Computed properties of Sr2CdPAs (Cmc21)

This crystal was derived from Sr2ZnPAs (Cmc21) by replacing Zn by Cu, then replacing Cu by Cd.

How was it computed?
Structure relaxed by r2SCAN in the program VASP. Also run on that structure: the hybrid HSE06 (VASP). Relaxed separately: PBEsol (VASP) and the machine-learned potential SevenNet-0.

Computing times, on virtual CPUs of a shared AMD EPYC server
Method | k-points | One run
r2SCAN (VASP) | 8×4×8 | not given
r2SCAN (GPAW) | 8×4×8 | 14 min on 8 CPUs
PBEsol (VASP) | 8×4×8 | not given
HSEsol (VASP) | 4×2×4 | not given
HSE06 (VASP) | 8×4×8 | not given
SevenNet-0 | n/a | under 1 s on 1 CPU
One run is the wall time to compute the 10-atom cell from scratch, at fixed geometry with those k-points, plus any analysis of its bands, orbitals and charges, which differs between methods. HSE06 (VASP) takes its exact exchange from every second k-point along each axis.

The formation energy's elemental references include orthorhombic P.

Where are the atoms?
The crystal is orthorhombic (Cmc21). Its primitive cell in extended XYZ format, in Å:
10
Lattice="4.3943 0 0 0 0 7.6858 2.1971 -8.3344 0" pbc="T T T"
P 2.197 -5.436 1.828
P 4.394 -2.899 5.671
Cd 2.197 -1.615 5.004
Cd 4.394 -6.719 1.161
As 2.197 -1.067 2.228
As 4.394 -7.268 6.071
Sr 2.197 -7.705 3.792
Sr 4.394 -0.629 7.635
Sr 2.197 -4.888 6.508
Sr 4.394 -3.447 2.665

What does the calculation predict?
Band gap (eV): r2SCAN gives 1.06, HSE06 gives 1.35, PBEsol gives 0.66
Formation energy (eV/atom): r2SCAN gives −1.125, PBEsol gives −0.951, SevenNet-0 gives −0.935
Volume per atom (Å³): r2SCAN gives 28.15, PBEsol gives 27.17, SevenNet-0 gives 28.82
Bulk modulus (GPa): SevenNet-0 gives 40
Harmonic-mean electron mass (m_e): r2SCAN gives 0.160, PBEsol gives 0.124
Harmonic-mean hole mass (m_e): r2SCAN gives 0.35, PBEsol gives 0.28

In r2SCAN the gap is direct; the valence edge is mainly As p.

What is known of its stability?
At 0 K, SevenNet-0 finds no imaginary vibration in a supercell of 20 atoms.